Orthorhombic Ba3Al2Ge2 from first principles

The starting structure is Materials Project mp-10669.

The geometry is from r2SCAN (VASP, 520 eV cutoff) under symmetry constraints. Single-point runs followed with the hybrid HSE06 (VASP). Values from PBEsol (GPAW) and the machine-learned potential SevenNet-0 follow a separate relaxation.

Computing times, on virtual CPUs of a shared Intel Xeon server
Method | k-points | One run
r2SCAN (VASP) | 9×9×9 | not given
r2SCAN (GPAW) | 9×9×9 | 12 min on 8 CPUs
PBEsol (GPAW) | 9×9×9 | 5.9 min on 4 CPUs
HSE06 (VASP) | 8×8×8 | not given
SevenNet-0 | n/a | under 1 s on 1 CPU
One run is the wall time to compute the 7-atom cell from scratch, at fixed geometry with those k-points, plus any analysis of its bands, orbitals and charges, which differs between methods. HSE06 (VASP) takes its exact exchange from every second k-point along each axis.

HSE06 tends to make a metal's bands too wide and its moments too large, so a GGA is often nearer to measurement. The density of states is a broadened average over interpolated bands, and can be 20% or more from the value at the Fermi level itself.

Orthorhombic, Immm (No. 71), with a = 4.347 Å, b = 5.155 Å, c = 20.006 Å
Al 4i (0, 0, 0.4353)
Ge 4j (0, 1/2, 0.1348)
Ba 2a (0, 0, 0), 4j (1/2, 0, 0.1842)

Property | r2SCAN | HSE06 | PBEsol | SevenNet-0
Formation energy (eV/atom) | −0.587 | n/a | −0.492 | −0.545
Volume per atom (Å³) | 32.02 | n/a | 31.02 | 32.61
Bulk modulus (GPa) | n/a | n/a | 36 | 29
Density of states at E_F (states/eV per atom) | 0.37 | 0.27 | 0.51 | n/a
Shear modulus (GPa) | n/a | n/a | 21 | 11
Debye temperature from elasticity (K) | n/a | n/a | 225 | 167
Highest phonon at Γ (cm⁻¹) | n/a | n/a | 355 | 290

It has no band gap in r2SCAN. It has none in HSE06 either.

At 0 K, PBEsol finds no imaginary vibration at the zone centre.